Relaxed structures: AgAlTe2

In AgAlTe2, one Al atom in 8 was replaced by Ga, Cd or Hg. All runs used one cell of 32 atoms, in which the atoms and the lattice relaxed.

AgAlTe2 (I-42d), relaxed in B3LYP (our DFT code):
{"group": "I-42d", "cell": {"a": 6.495, "c": 12.286}, "sites": [["Ag", "4a", 0, 0, 0], ["Al", "4b", 0, 0, 0.5], ["Te", "8d", 0.2225, 0.75, 0.625]]}

AgAlTe2 (I-42d), relaxed in LDA (CP2K):
{"group": "I-42d", "cell": {"a": 6.249, "c": 12.027}, "sites": [["Ag", "4a", 0, 0, 0], ["Al", "4b", 0, 0, 0.5], ["Te", "8d", 0.2332, 0.75, 0.625]]}

Ga substituting for Al in AgAlTe2 (I-42d), 1 in 8, relaxed in r2SCAN (our DFT code):
{"group": "I-4", "cell": {"a": 9.019, "c": 24.182}, "sites": [["Ag", "4e", 0, 0, 0.2501], ["Ag", "4f", 0, 0.5, 0.5003], ["Ag", "8g", 0.2496, 0.2503, 0.3749], ["Al", "2b", 0, 0, 0.5], ["Al", "2c", 0, 0.5, 0.25], ["Al", "2d", 0, 0.5, 0.75], ["Al", "8g", 0.2497, 0.7501, 0.8751], ["Ga", "2a", 0, 0, 0], ["Te", "8g", 0.0099, 0.7603, 0.9372], ["Te", "8g", 0.011, 0.2611, 0.6874], ["Te", "8g", 0.0112, 0.7609, 0.4375], ["Te", "8g", 0.0112, 0.2609, 0.1876]]}

Ga substituting for Al in AgAlTe2 (I-42d), 1 in 8, relaxed in PBEsol (our DFT code):
{"group": "I-4", "cell": {"a": 8.889, "c": 24.195}, "sites": [["Ag", "4e", 0, 0, 0.2501], ["Ag", "4f", 0, 0.5, 0.5003], ["Ag", "8g", 0.2495, 0.2503, 0.3749], ["Al", "2b", 0, 0, 0.5], ["Al", "2c", 0, 0.5, 0.25], ["Al", "2d", 0, 0.5, 0.75], ["Al", "8g", 0.2495, 0.7501, 0.8752], ["Ga", "2a", 0, 0, 0], ["Te", "8g", 0.0068, 0.7575, 0.9373], ["Te", "8g", 0.0079, 0.258, 0.6874], ["Te", "8g", 0.0081, 0.7577, 0.4375], ["Te", "8g", 0.0082, 0.2578, 0.1876]]}

Ga substituting for Al in AgAlTe2 (I-42d), 1 in 8, relaxed in B3LYP (our DFT code):
{"group": "I-4", "cell": {"a": 9.186, "c": 24.597}, "sites": [["Ag", "4e", 0, 0, 0.2498], ["Ag", "4f", 0, 0.5, 0.5002], ["Ag", "8g", 0.2493, 0.2502, 0.3748], ["Al", "2b", 0, 0, 0.5], ["Al", "2c", 0, 0.5, 0.25], ["Al", "2d", 0, 0.5, 0.75], ["Al", "8g", 0.2497, 0.25, 0.625], ["Ga", "2a", 0, 0, 0], ["Te", "8g", 0.0128, 0.762, 0.9369], ["Te", "8g", 0.0136, 0.2636, 0.6876], ["Te", "8g", 0.0139, 0.7636, 0.4375], ["Te", "8g", 0.014, 0.2638, 0.1875]]}

Ga substituting for Al in AgAlTe2 (I-42d), 1 in 8, relaxed in HSE06 (our DFT code):
{"group": "I-4", "cell": {"a": 9.029, "c": 24.206}, "sites": [["Ag", "4e", 0, 0, 0.25], ["Ag", "4f", 0, 0.5, 0.5002], ["Ag", "8g", 0.2494, 0.2502, 0.3748], ["Al", "2b", 0, 0, 0.5], ["Al", "2c", 0, 0.5, 0.25], ["Al", "2d", 0, 0.5, 0.75], ["Al", "8g", 0.2497, 0.7501, 0.8751], ["Ga", "2a", 0, 0, 0], ["Te", "8g", 0.0109, 0.7611, 0.9372], ["Te", "8g", 0.012, 0.262, 0.6875], ["Te", "8g", 0.0121, 0.2619, 0.1876], ["Te", "8g", 0.0121, 0.7618, 0.4375]]}

Ga substituting for Al in AgAlTe2 (I-42d), 1 in 8, relaxed in LDA (CP2K):
{"group": "I-4", "cell": {"a": 8.837, "c": 24.059}, "sites": [["Ag", "4e", 0, 0, 0.2501], ["Ag", "4f", 0, 0.5, 0.5003], ["Ag", "8g", 0.2493, 0.2502, 0.3748], ["Al", "2b", 0, 0, 0.5], ["Al", "2c", 0, 0.5, 0.25], ["Al", "2d", 0, 0.5, 0.75], ["Al", "8g", 0.2495, 0.7501, 0.8751], ["Ga", "2a", 0, 0, 0], ["Te", "8g", 0.0072, 0.7577, 0.9372], ["Te", "8g", 0.0085, 0.2585, 0.6875], ["Te", "8g", 0.0087, 0.2584, 0.1876], ["Te", "8g", 0.0088, 0.7583, 0.4376]]}

Cd substituting for Al in AgAlTe2 (I-42d), 1 in 8, relaxed in r2SCAN (our DFT code):
{"group": "I-4", "cell": {"a": 8.975, "c": 24.656}, "sites": [["Ag", "4e", 0, 0, 0.2446], ["Ag", "4f", 0, 0.5, 0.5013], ["Ag", "8g", 0.2454, 0.2456, 0.3733], ["Al", "2b", 0, 0, 0.5], ["Al", "2c", 0, 0.5, 0.25], ["Al", "2d", 0, 0.5, 0.75], ["Al", "8g", 0.2437, 0.2499, 0.6259], ["Cd", "2a", 0, 0, 0], ["Te", "8g", 0.0083, 0.7487, 0.9324], ["Te", "8g", 0.01, 0.2549, 0.6909], ["Te", "8g", 0.0117, 0.2643, 0.186], ["Te", "8g", 0.0118, 0.7601, 0.4379]]}

Cd substituting for Al in AgAlTe2 (I-42d), 1 in 8, relaxed in PBEsol (our DFT code):
{"group": "I-4", "cell": {"a": 8.845, "c": 24.647}, "sites": [["Ag", "4e", 0, 0, 0.2447], ["Ag", "4f", 0, 0.5, 0.501], ["Ag", "8g", 0.2445, 0.7551, 0.6268], ["Al", "2b", 0, 0, 0.5], ["Al", "2c", 0, 0.5, 0.25], ["Al", "2d", 0, 0.5, 0.75], ["Al", "8g", 0.2445, 0.2506, 0.6255], ["Cd", "2a", 0, 0, 0], ["Te", "8g", 0.0045, 0.7472, 0.9329], ["Te", "8g", 0.008, 0.2613, 0.1858], ["Te", "8g", 0.0081, 0.2519, 0.6908], ["Te", "8g", 0.0087, 0.7569, 0.4379]]}

Cd substituting for Al in AgAlTe2 (I-42d), 1 in 8, relaxed in HSE06 (our DFT code):
{"group": "I-4", "cell": {"a": 9.016, "c": 24.515}, "sites": [["Ag", "4e", 0, 0, 0.245], ["Ag", "4f", 0, 0.5, 0.5011], ["Ag", "8g", 0.2459, 0.2465, 0.3735], ["Al", "2b", 0, 0, 0.5], ["Al", "2c", 0, 0.5, 0.25], ["Al", "2d", 0, 0.5, 0.75], ["Al", "8g", 0.2435, 0.2501, 0.626], ["Cd", "2a", 0, 0, 0], ["Te", "8g", 0.0099, 0.7491, 0.9323], ["Te", "8g", 0.0101, 0.2562, 0.6908], ["Te", "8g", 0.0127, 0.7612, 0.4377], ["Te", "8g", 0.0129, 0.2649, 0.1862]]}

Cd substituting for Al in AgAlTe2 (I-42d), 1 in 8, relaxed in LDA (CP2K):
{"group": "I-4", "cell": {"a": 8.801, "c": 24.482}, "sites": [["Ag", "4e", 0, 0, 0.245], ["Ag", "4f", 0, 0.5, 0.5009], ["Ag", "8g", 0.2447, 0.7552, 0.6267], ["Al", "2b", 0, 0, 0.5], ["Al", "2c", 0, 0.5, 0.25], ["Al", "2d", 0, 0.5, 0.75], ["Al", "8g", 0.2447, 0.2505, 0.6256], ["Cd", "2a", 0, 0, 0], ["Te", "8g", 0.0051, 0.7473, 0.9328], ["Te", "8g", 0.0085, 0.2618, 0.1858], ["Te", "8g", 0.0087, 0.2526, 0.6907], ["Te", "8g", 0.0093, 0.7575, 0.4379]]}

Hg substituting for Al in AgAlTe2 (I-42d), 1 in 8, relaxed in r2SCAN (our DFT code):
{"group": "I-4", "cell": {"a": 8.973, "c": 24.673}, "sites": [["Ag", "4e", 0, 0, 0.2447], ["Ag", "4f", 0, 0.5, 0.5016], ["Ag", "8g", 0.2444, 0.2458, 0.3731], ["Al", "2b", 0, 0, 0.5], ["Al", "2c", 0, 0.5, 0.25], ["Al", "2d", 0, 0.5, 0.75], ["Al", "8g", 0.2439, 0.2498, 0.6259], ["Hg", "2a", 0, 0, 0], ["Te", "8g", 0.0073, 0.7481, 0.9321], ["Te", "8g", 0.0101, 0.255, 0.6909], ["Te", "8g", 0.0118, 0.2643, 0.186], ["Te", "8g", 0.0121, 0.76, 0.438]]}

Hg substituting for Al in AgAlTe2 (I-42d), 1 in 8, relaxed in PBEsol (our DFT code):
{"group": "I-4", "cell": {"a": 8.847, "c": 24.646}, "sites": [["Ag", "4e", 0, 0, 0.2448], ["Ag", "4f", 0, 0.5, 0.5012], ["Ag", "8g", 0.244, 0.2447, 0.373], ["Al", "2b", 0, 0, 0.5], ["Al", "2c", 0, 0.5, 0.25], ["Al", "2d", 0, 0.5, 0.75], ["Al", "8g", 0.2446, 0.2505, 0.6256], ["Hg", "2a", 0, 0, 0], ["Te", "8g", 0.0036, 0.7465, 0.9327], ["Te", "8g", 0.0082, 0.252, 0.6908], ["Te", "8g", 0.0082, 0.2613, 0.1858], ["Te", "8g", 0.0091, 0.7568, 0.438]]}

Hg substituting for Al in AgAlTe2 (I-42d), 1 in 8, relaxed in HSE06 (our DFT code):
{"group": "I-4", "cell": {"a": 9.001, "c": 24.589}, "sites": [["Ag", "4e", 0, 0, 0.2452], ["Ag", "4f", 0, 0.5, 0.5013], ["Ag", "8g", 0.2448, 0.2466, 0.3733], ["Al", "2b", 0, 0, 0.5], ["Al", "2c", 0, 0.5, 0.25], ["Al", "2d", 0, 0.5, 0.75], ["Al", "8g", 0.2439, 0.2501, 0.626], ["Hg", "2a", 0, 0, 0], ["Te", "8g", 0.0087, 0.749, 0.9322], ["Te", "8g", 0.0104, 0.2564, 0.6907], ["Te", "8g", 0.0129, 0.2648, 0.1862], ["Te", "8g", 0.0131, 0.761, 0.4378]]}

Hg substituting for Al in AgAlTe2 (I-42d), 1 in 8, relaxed in LDA (CP2K):
{"group": "I-4", "cell": {"a": 8.801, "c": 24.492}, "sites": [["Ag", "4e", 0, 0, 0.245], ["Ag", "4f", 0, 0.5, 0.501], ["Ag", "8g", 0.244, 0.2448, 0.3731], ["Al", "2b", 0, 0, 0.5], ["Al", "2c", 0, 0.5, 0.25], ["Al", "2d", 0, 0.5, 0.75], ["Al", "8g", 0.2448, 0.2504, 0.6256], ["Hg", "2a", 0, 0, 0], ["Te", "8g", 0.0043, 0.7466, 0.9326], ["Te", "8g", 0.0086, 0.2618, 0.1859], ["Te", "8g", 0.0088, 0.2526, 0.6907], ["Te", "8g", 0.0096, 0.7574, 0.438]]}
